Relaxed structures: Mg2PtPd3

In Mg2PtPd3, a fraction x of the Pd atoms was replaced by Ag. Every composition used one cell of 12 atoms with 6 of these sites, and the atoms and the lattice relaxed.

Mg4Pt2AgPd5 (C2/m), relaxed in PBEsol:
{"group": "C2/m", "cell": {"a": 7.953, "b": 7.707, "c": 6.347, "beta": 108.24}, "sites": [["Ag", "2a", 0, 0, 0], ["Mg", "8j", 0.0789, 0.2554, 0.3153], ["Pd", "2b", 0, 0.5, 0], ["Pd", "4i", 0.1642, 0, 0.6625], ["Pd", "4i", 0.1674, 0.5, 0.6641], ["Pt", "4e", 0.25, 0.25, 0]]}

Mg2PtAg2Pd (Pm), relaxed in r2SCAN:
{"group": "Pm", "cell": {"a": 3.917, "b": 4.087, "c": 6.444, "beta": 107.59}, "sites": [["Ag", "1b", 0.5015, 0.5, 0.0029], ["Ag", "1b", 0.8327, 0.5, 0.6653], ["Mg", "1a", 0.3426, 0, 0.685], ["Mg", "1a", 0.6539, 0, 0.3082], ["Pd", "1b", 0.1697, 0.5, 0.3394], ["Pt", "1a", 0.9997, 0, 0.9993]]}

Mg2PtAg2Pd (Pm), relaxed in PBEsol:
{"group": "Pm", "cell": {"a": 3.905, "b": 4.039, "c": 6.408, "beta": 107.67}, "sites": [["Ag", "1b", 0.5013, 0.5, 0.0025], ["Ag", "1b", 0.8329, 0.5, 0.6657], ["Mg", "1a", 0.342, 0, 0.6839], ["Mg", "1a", 0.6549, 0, 0.3101], ["Pd", "1b", 0.1689, 0.5, 0.3379], ["Pt", "1a", 0.0001, 0, 0]]}

Mg4Pt2Ag5Pd (Cm), relaxed in PBEsol:
{"group": "Cm", "cell": {"a": 7.848, "b": 8.16, "c": 6.443, "beta": 107.85}, "sites": [["Ag", "2a", 0.0027, 0.5, 0.0002], ["Ag", "2a", 0.1633, 0.5, 0.6651], ["Ag", "2a", 0.1702, 0, 0.6685], ["Ag", "2a", 0.3324, 0, 0.3313], ["Ag", "2a", 0.4979, 0.5, 0.0031], ["Mg", "4b", 0.0772, 0.2506, 0.3085], ["Mg", "4b", 0.4221, 0.2563, 0.6881], ["Pd", "2a", 0.335, 0.5, 0.3393], ["Pt", "4b", 0.2499, 0.25, 0.9997]]}

Mg2PtAg3 (P2/m), relaxed in r2SCAN:
{"group": "P2/m", "cell": {"a": 3.963, "b": 4.183, "c": 6.492, "beta": 107.7}, "sites": [["Ag", "1e", 0.5, 0.5, 0], ["Ag", "2n", 0.1668, 0.5, 0.3334], ["Mg", "2m", 0.3481, 0, 0.6961], ["Pt", "1a", 0, 0, 0]]}

Mg2PtAg3 (P2/m), relaxed in PBEsol:
{"group": "P2/m", "cell": {"a": 3.951, "b": 4.115, "c": 6.468, "beta": 107.73}, "sites": [["Ag", "1e", 0.5, 0.5, 0], ["Ag", "2n", 0.1663, 0.5, 0.3326], ["Mg", "2m", 0.347, 0, 0.6939], ["Pt", "1a", 0, 0, 0]]}
